Crystal record: LaAsTe (P4/nmm)

LaAsTe was derived from ScAsTe (P4/nmm) by replacing Sc by La.

PBEsol: plane-wave DFT (our DFT code), gave the structure
HSE06: hybrid DFT (our DFT code), relaxed for itself
MACE-MPA-0: machine-learned potential, relaxed for itself
r2SCAN: meta-GGA DFT (VASP), relaxed for itself

Computing times, on virtual CPUs of a shared Intel Xeon server
Method | k-points | One run
PBEsol (our DFT code) | 10×10×5 | 70 s on 1 CPU
r2SCAN (VASP) | 10×10×5 | not given
HSE06 (our DFT code) | 8×8×4 | 64 s on 6 CPUs
MACE-MPA-0 | n/a | under 1 s on 1 CPU
One run is the wall time to compute the 6-atom cell from scratch, at fixed geometry with those k-points, plus any analysis of its bands, orbitals and charges, which differs between methods.

A machine-learned potential finds that this structure, once disturbed, distorts and gains at least 48 meV per atom. HSE06 tends to make a metal's bands too wide and its moments too large, so a GGA is often nearer to measurement. The density of states is a broadened average over interpolated bands, and can be 20% or more from the value at the Fermi level itself.

{"space_group": "P4/nmm (No. 129, origin choice 1)", "abc_angstrom": [4.201, 4.201, 9.253], "angles": [90, 90, 90], "sites": [["La", "2c", 0.5, 0, 0.257], ["As", "2a", 0, 0, 0], ["Te", "2c", 0, 0.5, 0.3758]]}

At 0 K, PBEsol finds it unstable, with imaginary vibration at the zone centre (down to 102i cm⁻¹).

Formation energy (eV/atom): PBEsol gives −1.245, HSE06 gives −1.406, MACE-MPA-0 gives −1.279, r2SCAN gives −1.426
Volume per atom (Å³): PBEsol gives 27.22, HSE06 gives 28.23, MACE-MPA-0 gives 28.79, r2SCAN gives 28.65
Density of states at E_F (states/eV per atom): PBEsol gives 0.35, HSE06 gives 0.24, r2SCAN gives 0.33
Highest phonon at Γ (cm⁻¹): PBEsol gives 170, HSE06 gives 160, MACE-MPA-0 gives 144, r2SCAN gives 161

It has no band gap in PBEsol, and the states at the Fermi level are mainly As p and Te p. It has none in HSE06 either.

A sample of this composition has been made, with a cell that fits Pnma (Huang et al., 2000).